Relaxed structures: ZrNbFe3Co

In ZrNbFe3Co, every Nb atom was replaced by Al, V or Ta. Each began in the structure of ZrNbFe3Co, and the atoms and the lattice relaxed within its symmetry.

ZrVFe3Co (R3m), held on the lattice of ZrNbFe3Co, spin-polarized, relaxed in PBEsol (VASP) (doubtful):
{"group": "R3m", "cell": {"a": 4.741, "c": 11.965}, "sites": [["Co", "3a", 0, 0, 0.3743], ["Fe", "9b", 0.1671, 0.3343, 0.2058], ["V", "3a", 0, 0, 0.7569], ["Zr", "3a", 0, 0, 0.0014]]}
